Computed properties of Ba6SrCa5Mg4 (C2/m)

Ba6SrCa5Mg4 was modelled from Ba3Sr3Mg2 (Immm) by replacing 83.3% of the Sr by Ca in an ordered pattern.

Structure relaxed by r2SCAN in the program VASP. Also run on that structure: the hybrid HSE06 (VASP). Relaxed separately: PBEsol (Quantum ESPRESSO).

Computing times, on virtual CPUs of a shared Intel Xeon server
Method | k-points | One run
r2SCAN (VASP) | 4×4×4 | not given
r2SCAN (GPAW) | 4×4×4 | 40 min on 8 CPUs
PBEsol (Quantum ESPRESSO) | 4×4×4 | not given
HSE06 (VASP) | 4×4×4 | not given
One run is the wall time to compute the 16-atom cell from scratch, at fixed geometry with those k-points, plus any analysis of its bands, orbitals and charges, which differs between methods. HSE06 (VASP) takes its exact exchange from every second k-point along each axis.

HSE06 tends to make a metal's bands too wide and its moments too large, so a GGA is often nearer to measurement. The density of states is a broadened average over interpolated bands, and can be 20% or more from the value at the Fermi level itself. The k-mesh alone can make changes of about 3% in the density of states, so its trend here is hardly resolved.

The crystal is monoclinic (C2/m). Its primitive cell in fractional coordinates:
a, b, c = 8.319, 8.318, 11.403 Å; α, β, γ = 90.06°, 111.39°, 89.82°
Mg 0.2512 0.5 0.5023
Mg 0.7528 0 0.5056
Mg 0.2472 0 0.4944
Mg 0.7488 0.5 0.4977
Sr 0 0.5 0
Ca 0.5 0 0
Ca 0.4081 0.7513 0.3134
Ca 0.9054 0.2487 0.3134
Ca 0.0946 0.7513 0.6866
Ca 0.5919 0.2487 0.6866
Ba 0 0 0
Ba 0.5 0.5 0
Ba 0.5994 0.7517 0.7035
Ba 0.1041 0.2483 0.7035
Ba 0.8959 0.7517 0.2965
Ba 0.4006 0.2483 0.2965

Property | Method and value
Formation energy (eV/atom) | r2SCAN gives −0.009, PBEsol gives −0.019
Volume per atom (Å³) | r2SCAN gives 45.92, PBEsol gives 42.69
Density of states within 0.4 eV of E_F (states/eV per atom) | r2SCAN gives 1.12, HSE06 gives 0.90, PBEsol gives 1.23

It has no band gap in r2SCAN. It has none in HSE06 either.

At 0 K, the machine-learned potential PET-MAD-S 1.6 finds no imaginary vibration in a supercell of 64 atoms.